Relaxed structures: GaAlP2

In GaAlP2, one Al atom in 8 was replaced by Mg, Zn or In. All runs used one cell of 32 atoms, in which the atoms and the lattice relaxed.

GaAlP2 (Pmc21), relaxed in PBE (VASP):
{"group": "Pmc2_1", "cell": {"a": 3.885, "b": 6.723, "c": 6.39}, "sites": [["Al", "2a", 0, 0.3333, 0.4994], ["Ga", "2b", 0.5, 0.1665, 0.0003], ["P", "2a", 0, 0.3337, 0.8733], ["P", "2b", 0.5, 0.1674, 0.375]]}

Mg substituting for Al in GaAlP2 (Pmc21), 1 in 8, relaxed in PBE (VASP):
32
Lattice="0 6.7497 6.4283 0 -6.751 6.4297 7.769 -0.0007 6.429" pbc="T T T"
Ga 1.975 -1.123 3.216
Mg 0 2.265 3.219
P 0 -2.237 3.999
P 2.02 1.066 4.075
Al 0 -2.269 6.391
Al 3.885 -2.256 6.435
Ga 1.969 1.098 6.435
Ga 5.84 1.127 6.386
Al 0 4.527 6.446
P 0 -4.498 7.155
P 1.934 -1.147 7.249
P 5.814 -1.115 7.248
P 0 2.253 7.227
P 1.956 5.636 7.247
P 3.902 2.252 7.255
Al 3.866 -4.51 9.648
Ga 1.931 -1.106 9.647
Ga 5.794 -1.124 9.645
Al 3.903 2.24 9.647
Al 0 2.265 9.624
P 5.821 -5.606 10.424
P 1.948 1.145 10.423
P 3.861 -2.273 10.468
P 0 -2.145 10.518
P 5.749 1.065 10.504
P 3.908 4.477 10.467
Ga 1.929 1.126 12.815
Al 3.884 -2.256 12.864
Ga 5.8 1.097 12.864
P 5.835 -1.148 13.678
P 3.867 2.252 13.684
Ga 5.838 -1.107 16.076

Zn substituting for Al in GaAlP2 (Pmc21), 1 in 8, relaxed in PBE (VASP):
32
Lattice="0 6.7159 6.4049 0 -6.7167 6.4057 7.7436 -0.0004 6.4053" pbc="T T T"
Ga 1.947 -1.096 3.205
Zn 0 2.242 3.184
P 0 -2.231 4.005
P 1.926 1.123 4.017
Al 0 -2.262 6.394
Al 3.872 -2.241 6.411
Ga 1.945 1.106 6.385
Ga 5.829 1.127 6.389
Al 0 4.486 6.398
P 0 -4.474 7.222
P 1.93 -1.13 7.218
P 5.805 -1.115 7.217
P 0 2.24 7.212
P 3.878 2.238 7.224
P 1.938 5.601 7.217
Al 3.851 -4.487 9.614
Ga 1.913 -1.123 9.613
Ga 5.796 -1.096 9.611
Al 0 2.247 9.598
Al 3.892 2.229 9.614
P 5.805 -5.592 10.405
P 0 -2.25 10.433
P 3.863 -2.247 10.426
P 1.939 1.125 10.404
P 5.817 1.122 10.422
P 3.881 4.469 10.426
Al 3.871 -2.241 12.816
Ga 1.915 1.127 12.794
Ga 5.799 1.105 12.79
P 5.813 -1.131 13.623
P 3.865 2.237 13.63
Ga 5.83 -1.124 16.018

In substituting for Al in GaAlP2 (Pmc21), 1 in 8, relaxed in PBE (VASP):
32
Lattice="0 6.7566 6.4201 0 -6.7594 6.4231 7.805 -0.0014 6.4216" pbc="T T T"
Ga 1.979 -1.152 3.21
In 0 2.254 3.213
P 0 -2.245 3.998
P 2.06 1.056 4.07
Al 3.904 -2.257 6.428
Al 0 -2.237 6.39
Ga 5.84 1.118 6.386
Ga 1.97 1.111 6.455
Al 0 4.525 6.458
P 0 -4.502 7.095
P 1.95 -1.147 7.233
P 5.842 -1.124 7.233
P 0 2.254 7.222
P 3.915 2.257 7.243
P 1.963 5.634 7.231
Al 3.908 -4.508 9.637
Ga 5.826 -1.153 9.632
Ga 1.962 -1.103 9.631
Al 3.897 2.249 9.636
Al 0 2.258 9.625
P 5.853 -5.611 10.413
P 1.952 1.147 10.411
P 3.881 -2.274 10.453
P 0 -2.121 10.502
P 5.745 1.054 10.492
P 3.924 4.484 10.452
Ga 1.965 1.116 12.807
Al 3.901 -2.259 12.85
Ga 5.835 1.109 12.876
P 5.855 -1.148 13.655
P 3.89 2.256 13.665
Ga 5.843 -1.104 16.053
